Crystal record: LaPdZnSi2 (I-4m2)

This crystal was modelled from LaPdZnGe2 (I-4m2) by replacing Ge by Si.

How was it computed?
Our DFT code relaxed the cell in r2SCAN, with our DFT code's soft PAW datasets, plane waves to 500 eV, Gaussian smearing of 0.1 eV. A copy was also relaxed with the hybrid HSE06 (our DFT code), PBEsol (our DFT code) and the machine-learned potential PET-OMAD-S.

Computing times, on virtual CPUs of a shared AMD EPYC server
Method | k-points | One run
r2SCAN (our DFT code) | 9×9×9 | 40 s on 1 CPU
PBEsol (our DFT code) | 9×9×9 | 37 s on 1 CPU
r2SCAN+SOC (our DFT code) | 9×9×9 | 80 s on 1 CPU
OFR2 (VASP) | 9×9×9 | not given
HSE06 (our DFT code) | 7×7×7 | 61 s on 2 CPUs
PET-OMAD-S | n/a | under 1 s on 1 CPU
One run is the wall time to compute the 5-atom cell from scratch, at fixed geometry with those k-points, plus any analysis of its bands, orbitals and charges, which differs between methods.

HSE06 tends to make a metal's bands too wide and its moments too large, so a GGA is often nearer to measurement. The density of states is a broadened average over interpolated bands, and can be 20% or more from the value at the Fermi level itself.

Where are the atoms?
data_LaPdZnSi2
_symmetry_space_group_name_H-M 'I-4m2'
_symmetry_Int_Tables_number 119
_cell_length_a 4.201
_cell_length_b 4.201
_cell_length_c 10.32
_cell_angle_alpha 90
_cell_angle_beta 90
_cell_angle_gamma 90
loop_
_atom_site_label
_atom_site_fract_x
_atom_site_fract_y
_atom_site_fract_z
Zn1 0.5 0 0.25
Si1 0 0 0.3832
Pd1 0 0.5 0.25
La1 0 0 0

What is known of its stability?
At 0 K, r2SCAN finds no imaginary vibration at the zone centre.

What does the calculation predict?
Formation energy (eV/atom): r2SCAN gives −0.798, HSE06 gives −0.860, PBEsol gives −0.811, PET-OMAD-S gives −0.789
Volume per atom (Å³): r2SCAN gives 18.21, HSE06 gives 18.18, PBEsol gives 17.70, PET-OMAD-S gives 17.68
Bulk modulus (GPa): HSE06 gives 112, PBEsol gives 119, PET-OMAD-S gives 107
Density of states at E_F (states/eV per atom): r2SCAN gives 0.24, HSE06 gives 0.19, PBEsol gives 0.25
Shear modulus (GPa): HSE06 gives 68, PBEsol gives 70, PET-OMAD-S gives 56
Debye temperature from elasticity (K): HSE06 gives 401, PBEsol gives 404, PET-OMAD-S gives 364

It has no band gap in r2SCAN. It has none in HSE06 either.